Relaxed structures: Rh3AuAl4

In Rh3AuAl4, every Rh atom was replaced by Cu or Ag. Each began in the structure of Rh3AuAl4, and the atoms and the lattice relaxed within its symmetry.

Rh3AuAl4 (P4/mmm), relaxed in PBEsol:
{"group": "P4/mmm", "cell": {"a": 2.966, "c": 12.574}, "sites": [["Al", "2h", 0.5, 0.5, 0.1197], ["Al", "2h", 0.5, 0.5, 0.3579], ["Au", "1b", 0, 0, 0.5], ["Rh", "1a", 0, 0, 0], ["Rh", "2g", 0, 0, 0.24]]}

Rh3AuAl4 (P4/mmm), relaxed in r2SCAN+SOC:
{"group": "P4/mmm", "cell": {"a": 2.973, "c": 12.575}, "sites": [["Al", "2h", 0.5, 0.5, 0.1197], ["Al", "2h", 0.5, 0.5, 0.3582], ["Au", "1b", 0, 0, 0.5], ["Rh", "1a", 0, 0, 0], ["Rh", "2g", 0, 0, 0.2403]]}

Cu3AuAl4 (P4/mmm), unstable to distortion according to a learned potential, relaxed in PBEsol:
{"group": "P4/mmm", "cell": {"a": 2.908, "c": 12.987}, "sites": [["Al", "2h", 0.5, 0.5, 0.1171], ["Al", "2h", 0.5, 0.5, 0.3563], ["Au", "1b", 0, 0, 0.5], ["Cu", "1a", 0, 0, 0], ["Cu", "2g", 0, 0, 0.2355]]}

Cu3AuAl4 (P4/mmm), unstable to distortion according to a learned potential, relaxed in r2SCAN+SOC:
{"group": "P4/mmm", "cell": {"a": 2.92, "c": 12.879}, "sites": [["Al", "2h", 0.5, 0.5, 0.1173], ["Al", "2h", 0.5, 0.5, 0.3563], ["Au", "1b", 0, 0, 0.5], ["Cu", "1a", 0, 0, 0], ["Cu", "2g", 0, 0, 0.2353]]}

Ag3AuAl4 (P4/mmm), unstable to distortion according to a learned potential, relaxed in PBEsol:
{"group": "P4/mmm", "cell": {"a": 3.377, "c": 11.371}, "sites": [["Ag", "1a", 0, 0, 0], ["Ag", "2g", 0, 0, 0.2485], ["Al", "2h", 0.5, 0.5, 0.1262], ["Al", "2h", 0.5, 0.5, 0.3775], ["Au", "1b", 0, 0, 0.5]]}

Ag3AuAl4 (P4/mmm), unstable to distortion according to a learned potential, relaxed in r2SCAN+SOC:
{"group": "P4/mmm", "cell": {"a": 3.386, "c": 11.416}, "sites": [["Ag", "1a", 0, 0, 0], ["Ag", "2g", 0, 0, 0.2488], ["Al", "2h", 0.5, 0.5, 0.1266], ["Al", "2h", 0.5, 0.5, 0.3786], ["Au", "1b", 0, 0, 0.5]]}

Cu3AuAl4 (P4/mmm), held on the lattice of Rh3AuAl4, relaxed in r2SCAN:
{"group": "P4/mmm", "cell": {"a": 2.974, "c": 12.593}, "sites": [["Al", "2h", 0.5, 0.5, 0.1174], ["Al", "2h", 0.5, 0.5, 0.3559], ["Au", "1b", 0, 0, 0.5], ["Cu", "1a", 0, 0, 0], ["Cu", "2g", 0, 0, 0.2346]]}

Cu3AuAl4 (P4/mmm), held on the lattice of Rh3AuAl4, relaxed in PBEsol:
{"group": "P4/mmm", "cell": {"a": 2.966, "c": 12.573}, "sites": [["Al", "2h", 0.5, 0.5, 0.1175], ["Al", "2h", 0.5, 0.5, 0.3566], ["Au", "1b", 0, 0, 0.5], ["Cu", "1a", 0, 0, 0], ["Cu", "2g", 0, 0, 0.2351]]}

Cu3AuAl4 (P4/mmm), held on the lattice of Rh3AuAl4, relaxed in r2SCAN+SOC:
{"group": "P4/mmm", "cell": {"a": 2.973, "c": 12.576}, "sites": [["Al", "2h", 0.5, 0.5, 0.1177], ["Al", "2h", 0.5, 0.5, 0.3567], ["Au", "1b", 0, 0, 0.5], ["Cu", "1a", 0, 0, 0], ["Cu", "2g", 0, 0, 0.2351]]}
